Orthorhombic Zr8FeCo3 from first principles

The starting structure is that of Zr8Co3Cu (C222), with Cu replaced by Fe.

Method
VASP relaxed the atoms and the lattice in PBE, with PBE PAW potentials (Fe_pv, Co, Zr_sv), a 520 eV cutoff, Gaussian smearing of 0.1 eV and 6×6×3 k-points along the computed cell's own vectors. The spins are collinear and spin–orbit coupling is left out, so no moment has an orbital part. An atom's moment is the part within a sphere round it, so the atoms' moments needn't add up to the cell's.

Computing times, on virtual CPUs of a shared Intel Xeon server
Method | k-points | Work | Runs | Total CPU time
PBE (VASP) | 6×6×3 | 1 cell of 12 atoms, relaxed | 6 | 18 h
A total includes any relaxation, mostly from another method's geometry, and further runs for band edges, spin states, other properties or references, whose cells and meshes can differ.

The PBE formation energy is against the pure elements, each relaxed by the same method, and has no fitted corrections. In a test on known compounds, such values lay typically 0.05 eV per atom from measured enthalpies, and over 0.18 in one case of ten. It doesn't show whether the crystal is stable against other compounds.

Results
Property | Method and value
Net spin moment of the 12-atom cell | PBE gives 0.00 μB
Formation energy | PBE gives −0.242 eV/atom
Volume | PBE gives 18.55 Å³ per atom

In PBE the state given has no atom with a moment of 0.1 μB or more, and no gap or one of under 0.1 eV. Its spins started with sizes of 3 μB on Fe and 2.5 μB on Co. The crystal was first relaxed from a start with parallel spins, and two other patterns of signs were then tried at that geometry. Both ended with much the same moments as the first. An order that wasn't tried may lie lower. The relaxation kept the symmetry of the atoms and their starting spins. Any distortions of under 0.02 Å were then averaged out.

Structure
The crystal is orthorhombic (C222). Its 12-atom cell in extended XYZ format, in Å:
12
Lattice="2.8033 -4.455 0 2.8033 4.455 0 0 0 8.911" pbc="T T T"
Fe 2.803 0 0
Co 0 0 4.456
Co 0 0 0
Co 2.803 0 4.456
Zr 1.402 2.227 8.244
Zr 1.402 -2.227 3.791
Zr 1.402 2.227 5.12
Zr 1.402 -2.227 0.667
Zr 1.401 -0.662 6.704
Zr 4.205 -0.662 2.207
Zr 4.205 0.662 6.704
Zr 1.401 0.662 2.207

Spin moments in μB, in the same order of atoms:
PBE: 0.00 0.00 0.00 0.00 0.00 0.00 0.00 0.00 0.00 0.00 0.00 0.00